Tetragonal Mn5Pt2PdNi2 from first principles

This crystal was derived from Fe5Pt2PdNi2 (P4/mmm; itself made from FePt by substitution) by replacing Fe by Mn.

Method
Structure relaxed by PBEsol in the program VASP. Also run on that structure: r2SCAN (VASP) and MS-B86bl (VASP). Relaxed separately: the machine-learned potential MACE-MPA-0.

Computing times, on virtual CPUs of a shared Intel Xeon server
Method | k-points | One run
PBEsol (VASP) | 12×12×2 | not given
r2SCAN (VASP) | 12×12×2 | not given
MS-B86bl (VASP) | 12×12×2 | not given
MACE-MPA-0 | n/a | under 1 s on 1 CPU
PBEsol+DMFT (w2dynamics) | 14×14×2 | 17 min on 16 CPUs
One run is the wall time to compute the 10-atom cell from scratch, at fixed geometry with those k-points, plus any analysis of its bands, orbitals and charges, which differs between methods. DMFT's k-points and times are for primitive cells, which can have fewer atoms, and one run covers its bands and all the iterations of its loop.

The formation energy's elemental references include antiferromagnetic fcc Mn. MS-B86bl is a meta-GGA “made simple”, meant for molecules on metals. The density of states is a broadened average over interpolated bands, and can be 20% or more from the value at the Fermi level itself. The spins were started parallel, and another order may lie lower.

Structure
{"space_group": "P4/mmm (No. 123)", "abc_angstrom": [2.853, 2.853, 16.414], "angles": [90, 90, 90], "sites": [["Mn", "2g", 0, 0, 0.3944], ["Mn", "2g", 0, 0, 0.2138], ["Mn", "1a", 0, 0, 0], ["Ni", "2h", 0.5, 0.5, 0.3042], ["Pd", "1d", 0.5, 0.5, 0.5], ["Pt", "2h", 0.5, 0.5, 0.108]]}

Stability
At 0 K, MACE-MPA-0 finds no imaginary vibration in a supercell of 40 atoms.

Properties
Property | Method and value
Formation energy (eV/atom) | PBEsol gives −0.091, MACE-MPA-0 gives −0.227
Spin moment per atom (μB) | PBEsol gives 2.14, r2SCAN gives 2.26, MS-B86bl gives 2.24
Volume per atom (Å³) | PBEsol gives 13.36, MACE-MPA-0 gives 14.10
Bulk modulus (GPa) | MACE-MPA-0 gives 170
Density of states at E_F (states/eV per atom) | PBEsol gives 0.61, r2SCAN gives 0.33, MS-B86bl gives 0.37

It has no band gap in PBEsol, and the states at the Fermi level are mainly Mn d and Ni d. Dynamical mean-field theory (PBEsol+DMFT in w2dynamics; U = 6 eV and J = 0.76 eV on Mn d; U = 8.5 eV and J = 0.93 eV on Ni d; U = 5.1 eV and J = 0.7 eV on Pd d) describes the paramagnet at 600 K. Such results depend on U and J. The paramagnet is a bad metal, in which d electrons of Mn scatter too strongly to form quasiparticles, so it has no mass enhancement. It has unscreened d moments of up to 3.9 μB.